Relaxed structures: InI

In InI, every I atom was replaced by Cl or Br. Each began in the structure of InI, and the atoms and the lattice relaxed within its symmetry.

InI (Cmcm), relaxed in HSE06 (our DFT code):
{"group": "Cmcm", "cell": {"a": 4.862, "b": 12.96, "c": 4.901}, "sites": [["I", "4c", 0, 0.3549, 0.75], ["In", "4c", 0, 0.1056, 0.75]]}

InI (Cmcm), relaxed in AM05 (VASP):
{"group": "Cmcm", "cell": {"a": 4.791, "b": 12.621, "c": 4.772}, "sites": [["I", "4c", 0, 0.3554, 0.25], ["In", "4c", 0, 0.1002, 0.25]]}

InI (Cmcm), relaxed in LDA (CP2K):
{"group": "Cmcm", "cell": {"a": 4.706, "b": 12.356, "c": 4.625}, "sites": [["I", "4c", 0, 0.3547, 0.25], ["In", "4c", 0, 0.0972, 0.25]]}

InCl (Cmcm), relaxed in HSE06 (our DFT code):
{"group": "Cmcm", "cell": {"a": 4.411, "b": 12.628, "c": 4.48}, "sites": [["Cl", "4c", 0, 0.3396, 0.75], ["In", "4c", 0, 0.1161, 0.75]]}

InBr (Cmcm), relaxed in HSE06 (our DFT code):
{"group": "Cmcm", "cell": {"a": 4.607, "b": 12.604, "c": 4.664}, "sites": [["Br", "4c", 0, 0.349, 0.75], ["In", "4c", 0, 0.1111, 0.75]]}

InBr (Cmcm), relaxed in AM05 (VASP):
{"group": "Cmcm", "cell": {"a": 4.546, "b": 12.228, "c": 4.557}, "sites": [["Br", "4c", 0, 0.3516, 0.75], ["In", "4c", 0, 0.1065, 0.75]]}

InBr (Cmcm), relaxed in LDA (CP2K):
{"group": "Cmcm", "cell": {"a": 4.417, "b": 11.89, "c": 4.431}, "sites": [["Br", "4c", 0, 0.3511, 0.75], ["In", "4c", 0, 0.102, 0.75]]}

InBr (Cmcm), held on the lattice of InI, relaxed in HSE06 (our DFT code):
{"group": "Cmcm", "cell": {"a": 4.862, "b": 12.96, "c": 4.901}, "sites": [["Br", "4c", 0, 0.3484, 0.75], ["In", "4c", 0, 0.1217, 0.75]]}

InBr (Cmcm), held on the lattice of InI, relaxed in LDA (CP2K):
{"group": "Cmcm", "cell": {"a": 4.706, "b": 12.353, "c": 4.627}, "sites": [["Br", "4c", 0, 0.3516, 0.25], ["In", "4c", 0, 0.112, 0.25]]}
